Relaxed structures: BaZrF6

In BaZrF6, every Ba atom was replaced by Ca or Sr. Each began in the structure of BaZrF6, and the atoms and the lattice relaxed within its symmetry.

BaZrF6 (Cmme), relaxed in r2SCAN (our DFT code):
{"group": "Cmme", "cell": {"a": 7.627, "b": 11.505, "c": 5.469}, "sites": [["Ba", "4g", 0, 0.25, 0.5619], ["F", "8m", 0, 0.0661, 0.842], ["F", "16o", 0.1924, 0.1264, 0.2483], ["Zr", "4a", 0.25, 0, 0]]}

BaZrF6 (Cmme), relaxed in MS1 (VASP):
{"group": "Cmme", "cell": {"a": 7.702, "b": 11.439, "c": 5.549}, "sites": [["Ba", "4g", 0, 0.25, 0.5564], ["F", "8m", 0, 0.0698, 0.8493], ["F", "16o", 0.1926, 0.1251, 0.2498], ["Zr", "4a", 0.25, 0, 0]]}

CaZrF6 (Cmme), relaxed in MS1 (VASP):
{"group": "Cmme", "cell": {"a": 7.567, "b": 10.611, "c": 5.214}, "sites": [["Ca", "4g", 0, 0.25, 0.5313], ["F", "8m", 0, 0.0845, 0.8418], ["F", "16o", 0.1824, 0.1284, 0.2696], ["Zr", "4a", 0.25, 0, 0]]}

SrZrF6 (Cmme), relaxed in r2SCAN (our DFT code):
{"group": "Cmme", "cell": {"a": 7.549, "b": 10.946, "c": 5.333}, "sites": [["F", "8m", 0, 0.0764, 0.8457], ["F", "16o", 0.1888, 0.1281, 0.2615], ["Sr", "4g", 0, 0.25, 0.5468], ["Zr", "4a", 0.25, 0, 0]]}

SrZrF6 (Cmme), relaxed in PBEsol (our DFT code):
{"group": "Cmme", "cell": {"a": 7.53, "b": 10.874, "c": 5.33}, "sites": [["F", "8m", 0, 0.0775, 0.8473], ["F", "16o", 0.1888, 0.1279, 0.2622], ["Sr", "4g", 0, 0.25, 0.5444], ["Zr", "4a", 0.25, 0, 0]]}

SrZrF6 (Cmme), relaxed in r2SCAN+D3(BJ) (our DFT code):
{"group": "Cmme", "cell": {"a": 7.528, "b": 10.934, "c": 5.308}, "sites": [["F", "8m", 0, 0.0759, 0.1557], ["F", "16o", 0.1887, 0.1285, 0.7384], ["Sr", "4g", 0, 0.25, 0.452], ["Zr", "4a", 0.25, 0, 0]]}

SrZrF6 (Cmme), relaxed in MS1 (VASP):
{"group": "Cmme", "cell": {"a": 7.617, "b": 10.974, "c": 5.385}, "sites": [["F", "8m", 0, 0.0774, 0.1516], ["F", "16o", 0.1891, 0.1273, 0.739], ["Sr", "4g", 0, 0.25, 0.4556], ["Zr", "4a", 0.25, 0, 0]]}

SrZrF6 (Cmme), held on the lattice of BaZrF6, relaxed in r2SCAN (our DFT code):
{"group": "Cmme", "cell": {"a": 7.627, "b": 11.511, "c": 5.466}, "sites": [["F", "8m", 0, 0.0728, 0.8458], ["F", "16o", 0.1897, 0.1255, 0.2549], ["Sr", "4g", 0, 0.25, 0.5354], ["Zr", "4a", 0.25, 0, 0]]}

SrZrF6 (Cmme), held on the lattice of BaZrF6, relaxed in PBEsol (our DFT code):
{"group": "Cmme", "cell": {"a": 7.608, "b": 11.346, "c": 5.492}, "sites": [["F", "8m", 0, 0.0748, 0.8491], ["F", "16o", 0.1897, 0.1254, 0.256], ["Sr", "4g", 0, 0.25, 0.531], ["Zr", "4a", 0.25, 0, 0]]}

SrZrF6 (Cmme), held on the lattice of BaZrF6, relaxed in MS1 (VASP):
{"group": "Cmme", "cell": {"a": 7.702, "b": 11.44, "c": 5.548}, "sites": [["F", "8m", 0, 0.0748, 0.15], ["F", "16o", 0.19, 0.1248, 0.7452], ["Sr", "4g", 0, 0.25, 0.467], ["Zr", "4a", 0.25, 0, 0]]}
